Relaxed structures: TaWMo2N4

One point defect at a time was put into TaWMo2N4: Mo-on-Ta antisite; Mo-on-W antisite. The perfect cell has 32 atoms. Its lattice was held, and the atoms relaxed.

TaWMo2N4 (P3m1), relaxed in PBEsol (VASP):
{"group": "P3m1", "cell": {"a": 2.856, "c": 11.406}, "sites": [["Mo", "1a", 0, 0, 0.7515], ["Mo", "1a", 0, 0, 0.9986], ["N", "1b", "1/3", "2/3", 0.63], ["N", "1b", "1/3", "2/3", 0.8703], ["N", "1c", "2/3", "1/3", 0.1248], ["N", "1c", "2/3", "1/3", 0.3745], ["Ta", "1a", 0, 0, 0.2487], ["W", "1a", 0, 0, 0.5017]]}

A neutral Mo-on-Ta antisite in TaWMo2N4 (P3m1), 32-atom cell, relaxed in PBEsol (VASP):
{"group": "P3m1", "cell": {"a": 5.713, "c": 11.406}, "sites": [["Mo", "1a", 0, 0, 0.001], ["Mo", "1a", 0, 0, 0.2486], ["Mo", "1a", 0, 0, 0.7513], ["Mo", "3d", 0.0003, 0.5002, 0.2485], ["Mo", "3d", 0.5004, 0.0007, 0.0012], ["N", "1b", "1/3", "2/3", 0.6264], ["N", "1b", "1/3", "2/3", 0.8743], ["N", "1c", "2/3", "1/3", 0.1296], ["N", "1c", "2/3", "1/3", 0.3701], ["N", "3d", 0.1664, 0.3328, 0.1292], ["N", "3d", 0.1664, 0.3329, 0.3706], ["N", "3d", 0.3337, 0.1669, 0.8736], ["N", "3d", 0.3339, 0.167, 0.627], ["Ta", "3d", 0.5007, 0.0014, 0.7513], ["W", "1a", 0, 0, 0.4991], ["W", "3d", 0.5002, 0.0004, 0.4985]]}

A neutral Mo-on-W antisite in TaWMo2N4 (P3m1), 32-atom cell, relaxed in PBEsol (VASP):
{"group": "P3m1", "cell": {"a": 5.713, "c": 11.406}, "sites": [["Mo", "1a", 0, 0, 0.0013], ["Mo", "1a", 0, 0, 0.2495], ["Mo", "1a", 0, 0, 0.4984], ["Mo", "3d", 0.0008, 0.5004, 0.2487], ["Mo", "3d", 0.5001, 0.0001, 0.0014], ["N", "1b", "1/3", "2/3", 0.6246], ["N", "1b", "1/3", "2/3", 0.8754], ["N", "1c", "2/3", "1/3", 0.1298], ["N", "1c", "2/3", "1/3", 0.3694], ["N", "3d", 0.1664, 0.3328, 0.1301], ["N", "3d", 0.1679, 0.3357, 0.37], ["N", "3d", 0.3331, 0.1666, 0.875], ["N", "3d", 0.3353, 0.1676, 0.6256], ["Ta", "1a", 0, 0, 0.7506], ["Ta", "3d", 0.0001, 0.5001, 0.7511], ["W", "3d", 0.5015, 0.003, 0.4984]]}
